Crystal record: CuFe2Si (Fm-3m)

This crystal was modelled from MnFe2Si (Fm-3m) by replacing Mn by Cu.

Method
The geometry is from PBEsol (VASP, 500 eV cutoff) under symmetry constraints. Values from the machine-learned potential MACE-MPA-0, r2SCAN (VASP) and LDA (GPAW) follow a separate relaxation.

Computing times, on virtual CPUs of a shared AMD EPYC server
Method | k-points | One run
PBEsol (VASP) | 12×12×12 | not given
LDA (GPAW) | 12×12×12 | 95 s on 4 CPUs
r2SCAN (VASP) | 12×12×12 | not given
RPA@PBEsol (VASP) | n/a | not given
MACE-MPA-0 | n/a | under 1 s on 1 CPU
PBEsol+DMFT (w2dynamics) | 18×18×18 | not given
One run is the wall time to compute the 4-atom cell from scratch, at fixed geometry with those k-points, plus any analysis of its bands, orbitals and charges, which differs between methods. The RPA's time for a cell covers about twenty starts of its program, on the primitive cell and several k-meshes, which count as one run. DMFT's k-points and times are for primitive cells, which can have fewer atoms, and one run covers its bands and all the iterations of its loop.

The Fermi velocity is from interpolated bands, which at times puts it 10 to 20% too low. The density of states is a broadened average over interpolated bands, and can be 20% or more from the value at the Fermi level itself. Bulk CuFe2Si was computed with parallel spins. At its relaxed geometry under PBEsol, the lower of two antiparallel starts ends about 50 meV per magnetic atom higher, and no other order was tried.

Structure
The crystal is cubic, Fm-3m (No. 225), with a = 5.547 Å. Its sites are Si 4b (0, 0, 1/2); Cu 4a (0, 0, 0); Fe 8c (1/4, 1/4, 1/4).

Properties
Property | PBEsol | MACE-MPA-0 | r2SCAN | LDA
Formation energy (eV/atom) | −0.180 | −0.112 | n/a | −0.218
Spin moment per atom (μB) | 0.60 | n/a | 1.20 | 0.54
Volume per atom (Å³) | 10.67 | 11.12 | n/a | 10.36
Bulk modulus (GPa) | 228 | 186 | n/a | n/a
Density of states at E_F (states/eV per atom) | 0.95 | n/a | 0.87 | 0.99
Shear modulus (GPa) | 88 | 44 | n/a | n/a
Debye temperature from elasticity (K) | 506 | 365 | n/a | n/a
Highest phonon at Γ (cm⁻¹) | 336 | 267 | n/a | n/a
Mean Fermi velocity (10⁵ m/s) | 2.5 | n/a | 3.5 | 2.6

It has no band gap in PBEsol, and the states at the Fermi level are mainly Fe d. The hybrid HSE06 in the program VASP has no result, as it failed a test of convergence. Dynamical mean-field theory (PBEsol+DMFT in w2dynamics; U = 9.4 eV and J = 0.98 eV on Cu d; U = 6.6 eV and J = 0.82 eV on Fe d) describes the paramagnet at 600 K. Such results depend on U and J. The paramagnet is a Fermi liquid. It has a mass enhancement of 1.9 and unscreened d moments of up to 0.8 μB.

Stability
At 0 K, PBEsol finds no imaginary vibration at the zone centre, though r2SCAN finds it unstable against strain. The RPA's numerical error is about 5 meV per atom in a crystal with a clear gap and 15 in one without (40 in a magnetic metal), or at times three times that, so it doesn't resolve smaller differences. Its formation energies count from magnetic elements whose own energies can be 0.1 to 0.2 eV per atom off. In RPA@PBEsol (VASP), at the PBEsol geometry and so with some strain energy, this crystal's formation energy from the elements is −0.032 eV/atom.